Relaxed structures: HgBa2CuO4

A uniaxial stress strained HgBa2CuO4 along [100]. Positive strain is tensile. Indices refer to the conventional cell of the ordered crystal (P4/mmm). The atoms and the rest of the lattice relaxed, so that the only stress is the imposed one.

HgBa2CuO4 (P4/mmm), +0.5% uniaxial strain along [100], relaxed in PBEsol (Quantum ESPRESSO) (doubtful):
{"group": "Pmmm", "cell": {"a": 3.856, "b": 3.883, "c": 9.565}, "sites": [["Ba", "2t", 0.5, 0.5, 0.3028], ["Cu", "1c", 0, 0, 0.5], ["Hg", "1a", 0, 0, 0], ["O", "1d", 0.5, 0, 0.5], ["O", "1g", 0, 0.5, 0.5], ["O", "2q", 0, 0, 0.2063]]}

HgBa2CuO4 (P4/mmm), +1% uniaxial strain along [100], relaxed in PBEsol (Quantum ESPRESSO) (doubtful):
{"group": "Pmmm", "cell": {"a": 3.849, "b": 3.902, "c": 9.553}, "sites": [["Ba", "2t", 0.5, 0.5, 0.3028], ["Cu", "1c", 0, 0, 0.5], ["Hg", "1a", 0, 0, 0], ["O", "1d", 0.5, 0, 0.5], ["O", "1g", 0, 0.5, 0.5], ["O", "2q", 0, 0, 0.2066]]}

HgBa2CuO4 (P4/mmm), +1.5% uniaxial strain along [100], relaxed in PBEsol (Quantum ESPRESSO) (doubtful):
{"group": "Pmmm", "cell": {"a": 3.845, "b": 3.921, "c": 9.545}, "sites": [["Ba", "2t", 0.5, 0.5, 0.3029], ["Cu", "1c", 0, 0, 0.5], ["Hg", "1a", 0, 0, 0], ["O", "1d", 0.5, 0, 0.5], ["O", "1g", 0, 0.5, 0.5], ["O", "2q", 0, 0, 0.2068]]}

HgBa2CuO4 (P4/mmm), +1.5% uniaxial strain along [100], other dimensions held, relaxed in PBEsol (Quantum ESPRESSO) (doubtful):
{"group": "Pmmm", "cell": {"a": 3.863, "b": 3.921, "c": 9.58}, "sites": [["Ba", "2t", 0.5, 0.5, 0.3034], ["Cu", "1c", 0, 0, 0.5], ["Hg", "1a", 0, 0, 0], ["O", "1d", 0.5, 0, 0.5], ["O", "1g", 0, 0.5, 0.5], ["O", "2q", 0, 0, 0.2062]]}
